Relaxed structures: Tl3PO4

In Tl3PO4, a fraction x of the P atoms was replaced by As. Every composition used one cell of 16 atoms with 2 of these sites, and the atoms and the lattice relaxed.

Tl3PO4 (P63), relaxed in HSE06 (VASP):
{"group": "P6_3", "cell": {"a": 8.808, "c": 5.132}, "sites": [["O", "2b", "1/3", "2/3", 0.191], ["O", "6c", 0.144, 0.5492, 0.5907], ["P", "2b", "1/3", "2/3", 0.494], ["Tl", "6c", 0.0923, 0.3708, 0.997]]}

Tl3PO4 (P63), relaxed in PBEsol (VASP):
{"group": "P6_3", "cell": {"a": 8.375, "c": 5.074}, "sites": [["O", "2b", "1/3", "2/3", 0.1789], ["O", "6c", 0.1348, 0.5288, 0.5851], ["P", "2b", "1/3", "2/3", 0.4895], ["Tl", "6c", 0.0877, 0.3536, 0.0081]]}

Tl3PO4 (P63), relaxed in r2SCAN (VASP):
{"group": "P6_3", "cell": {"a": 8.478, "c": 5.094}, "sites": [["O", "2b", "1/3", "2/3", 0.1841], ["O", "6c", 0.1377, 0.5359, 0.5867], ["P", "2b", "1/3", "2/3", 0.491], ["Tl", "6c", 0.0904, 0.3573, 0.0043]]}

Tl6AsPO8 (P3), relaxed in PBEsol (VASP):
{"group": "P3", "cell": {"a": 8.501, "c": 5.121}, "sites": [["As", "1b", "1/3", "2/3", 0.4861], ["O", "1b", "1/3", "2/3", 0.1464], ["O", "1c", "2/3", "1/3", 0.6846], ["O", "3d", 0.1177, 0.5112, 0.5854], ["O", "3d", 0.5311, 0.3932, 0.0875], ["P", "1c", "2/3", "1/3", 0.9926], ["Tl", "3d", 0.0801, 0.351, 0.0127], ["Tl", "3d", 0.3601, 0.2678, 0.5097]]}

Tl6AsPO8 (P3), relaxed in r2SCAN (VASP):
{"group": "P3", "cell": {"a": 8.595, "c": 5.147}, "sites": [["As", "1b", "1/3", "2/3", 0.4872], ["O", "1b", "1/3", "2/3", 0.1523], ["O", "1c", "2/3", "1/3", 0.6904], ["O", "3d", 0.1209, 0.5186, 0.5874], ["O", "3d", 0.5386, 0.3983, 0.0895], ["P", "1c", "2/3", "1/3", 0.9944], ["Tl", "3d", 0.0831, 0.3539, 0.0079], ["Tl", "3d", 0.3636, 0.2686, 0.5057]]}

Tl3AsO4 (P63), relaxed in HSE06 (VASP):
{"group": "P6_3", "cell": {"a": 9.113, "c": 5.278}, "sites": [["As", "2b", "1/3", "2/3", 0.4943], ["O", "2b", "1/3", "2/3", 0.1698], ["O", "6c", 0.1317, 0.5408, 0.5971], ["Tl", "6c", 0.0912, 0.3768, 0.9975]]}

Tl3AsO4 (P63), relaxed in PBEsol (VASP):
{"group": "P6_3", "cell": {"a": 8.616, "c": 5.183}, "sites": [["As", "2b", "1/3", "2/3", 0.4895], ["O", "2b", "1/3", "2/3", 0.1535], ["O", "6c", 0.1206, 0.514, 0.5886], ["Tl", "6c", 0.0855, 0.3575, 0.013]]}

Tl3AsO4 (P63), relaxed in r2SCAN (VASP):
{"group": "P6_3", "cell": {"a": 8.697, "c": 5.216}, "sites": [["As", "2b", "1/3", "2/3", 0.491], ["O", "2b", "1/3", "2/3", 0.1602], ["O", "6c", 0.1232, 0.5222, 0.5914], ["Tl", "6c", 0.0887, 0.3601, 0.0076]]}
